Relaxed structures: Ti

The amount of Hf in strained Ti was varied, by putting it in place of one Ti atom (14-fold site) in cells of 36, 24 and 12 atoms. In each cell the atoms and the lattice normal to the strained plane relaxed.

Ti (Cmmm), under +3% of biaxial strain in the (10-10) plane, relaxed in PBE:
{"group": "Cmmm", "cell": {"a": 4.717, "b": 7.778, "c": 2.916}, "sites": [["Ti", "2a", 0, 0, 0], ["Ti", "4j", 0, 0.3339, 0.5]]}

Hf substituting for Ti (14-fold site) in Ti (Cmmm), under +3% of biaxial strain in the (10-10) plane, 2.78% Hf, relaxed in PBE:
{"group": "Fmmm", "cell": {"a": 9.435, "b": 15.62, "c": 17.498}, "sites": [["Hf", "4a", 0, 0, 0], ["Ti", "4b", 0, 0, 0.5], ["Ti", "8e", 0.25, 0.25, 0], ["Ti", "8i", 0, 0, 0.1687], ["Ti", "8i", 0, 0, 0.3336], ["Ti", "16j", 0.25, 0.25, 0.1668], ["Ti", "16k", 0.25, 0.0834, 0.25], ["Ti", "16m", 0, 0.1667, 0.4165], ["Ti", "16m", 0, 0.167, 0.2507], ["Ti", "16m", 0, 0.1684, 0.0849], ["Ti", "32p", 0.2484, 0.0837, 0.4155]]}

Hf substituting for Ti (14-fold site) in Ti (Cmmm), under +3% of biaxial strain in the (10-10) plane, 4.17% Hf, relaxed in PBE:
{"group": "Fmmm", "cell": {"a": 9.435, "b": 11.665, "c": 15.661}, "sites": [["Hf", "4a", 0, 0, 0], ["Ti", "4b", 0, 0, 0.5], ["Ti", "8d", 0.25, 0, 0.25], ["Ti", "8f", 0.25, 0.25, 0.25], ["Ti", "8h", 0, 0.2472, 0.5], ["Ti", "16m", 0, 0.1248, 0.333], ["Ti", "16m", 0, 0.1271, 0.1685], ["Ti", "32p", 0.2486, 0.1263, 0.4163]]}

Hf substituting for Ti (14-fold site) in Ti (Cmmm), under +3% of biaxial strain in the (10-10) plane, 8.33% Hf, relaxed in PBE:
{"group": "Fmmm", "cell": {"a": 5.833, "b": 9.435, "c": 15.775}, "sites": [["Hf", "4a", 0, 0, 0], ["Ti", "4b", 0, 0, 0.5], ["Ti", "8c", 0, 0.25, 0.25], ["Ti", "16j", 0.25, 0.25, 0.0845], ["Ti", "16n", 0.2481, 0, 0.3316]]}
